TaPt4Al5 (P4/mmm)

This crystal was built from TaNi4Al5 (P4/mmm) by replacing Ni by Pt.

The geometry is from r2SCAN (VASP, 500 eV cutoff) under symmetry constraints. Single-point runs followed with the hybrid HSE06 (VASP). Values from the machine-learned potential PET-OMat-S follow a separate relaxation.

Computing times, on virtual CPUs of a shared Intel Xeon server
Method | k-points | One run
r2SCAN (VASP) | 11×11×2 | not given
r2SCAN (GPAW) | 11×11×2 | 2.4 min on 8 CPUs
r2SCAN-L (VASP) | 11×11×2 | not given
LAK (VASP) | 11×11×2 | not given
HSE06 (VASP) | 10×10×2 | not given
HSE12s (VASP) | 10×10×2 | not given
PET-OMat-S | n/a | under 1 s on 1 CPU
One run is the wall time to compute the 10-atom cell from scratch, at fixed geometry with those k-points, plus any analysis of its bands, orbitals and charges, which differs between methods. HSE06 (VASP) takes its exact exchange from every second k-point along each axis.

A machine-learned potential finds that this structure, once disturbed, distorts and gains at least 17 meV per atom. HSE06 tends to make a metal's bands too wide and its moments too large, so a GGA is often nearer to measurement. The density of states is a broadened average over interpolated bands, and can be 20% or more from the value at the Fermi level itself.

The crystal is tetragonal (P4/mmm). Its primitive cell in POSCAR format:
TaPt4Al5
1.0
-2.9605 0 0
0 -2.9605 0
0 0 16.8995
Al Pt Ta
5 4 1
Direct
0.5 0.5 0.5
0.5 0.5 0.1153
0.5 0.5 0.8847
0.5 0.5 0.3062
0.5 0.5 0.6938
0 0 0.2099
0 0 0.7901
0 0 0.403
0 0 0.597
0 0 0

Property | r2SCAN | HSE06 | PET-OMat-S
Formation energy (eV/atom) | −0.857 | n/a | −0.796
Volume per atom (Å³) | 14.81 | n/a | 15.14
Bulk modulus (GPa) | n/a | n/a | 174
Density of states at E_F (states/eV per atom) | 0.38 | 0.31 | n/a

It has no band gap in r2SCAN. It has none in HSE06 or HSE12s either. RPA@r2SCAN in the program VASP has no result, as it didn't converge within the allowed steps. The force field EAM has no result, as it relaxes the parent to another structure.

At 0 K, PET-OMat-S finds it unstable, with imaginary vibration in a supercell of 40 atoms (down to 40i cm⁻¹).